Relaxed structures: Ge2SbGaTe5

In Ge2SbGaTe5, every Ga atom was replaced by Al, Sc, In or Bi. Each began in the structure of Ge2SbGaTe5, and the atoms and the lattice relaxed within its symmetry.

Ge2SbAlTe5 (P3m1), relaxed in rev-vdW-DF2 (VASP):
{"group": "P3m1", "cell": {"a": 4.185, "c": 16.857}, "sites": [["Al", "1a", 0, 0, 0.3182], ["Ge", "1b", "1/3", "2/3", 0.8996], ["Ge", "1c", "2/3", "1/3", 0.107], ["Sb", "1a", 0, 0, 0.6751], ["Te", "1a", 0, 0, 0.0091], ["Te", "1b", "1/3", "2/3", 0.2161], ["Te", "1b", "1/3", "2/3", 0.5715], ["Te", "1c", "2/3", "1/3", 0.4009], ["Te", "1c", "2/3", "1/3", 0.8025]]}

Ge2SbInTe5 (P3m1), relaxed in rev-vdW-DF2 (VASP):
{"group": "P3m1", "cell": {"a": 4.271, "c": 16.864}, "sites": [["Ge", "1b", "1/3", "2/3", 0.8989], ["Ge", "1c", "2/3", "1/3", 0.1029], ["In", "1a", 0, 0, 0.32], ["Sb", "1a", 0, 0, 0.6788], ["Te", "1a", 0, 0, 0.004], ["Te", "1b", "1/3", "2/3", 0.2045], ["Te", "1b", "1/3", "2/3", 0.5767], ["Te", "1c", "2/3", "1/3", 0.4121], ["Te", "1c", "2/3", "1/3", 0.802]]}

Ge2SbInTe5 (P3m1), held on the lattice of Ge2SbGaTe5, relaxed in rev-vdW-DF2 (VASP):
{"group": "P3m1", "cell": {"a": 4.195, "c": 16.767}, "sites": [["Ge", "1b", "1/3", "2/3", 0.8985], ["Ge", "1c", "2/3", "1/3", 0.1037], ["In", "1a", 0, 0, 0.3214], ["Sb", "1a", 0, 0, 0.6767], ["Te", "1a", 0, 0, 0.004], ["Te", "1b", "1/3", "2/3", 0.2061], ["Te", "1b", "1/3", "2/3", 0.5725], ["Te", "1c", "2/3", "1/3", 0.4162], ["Te", "1c", "2/3", "1/3", 0.8008]]}
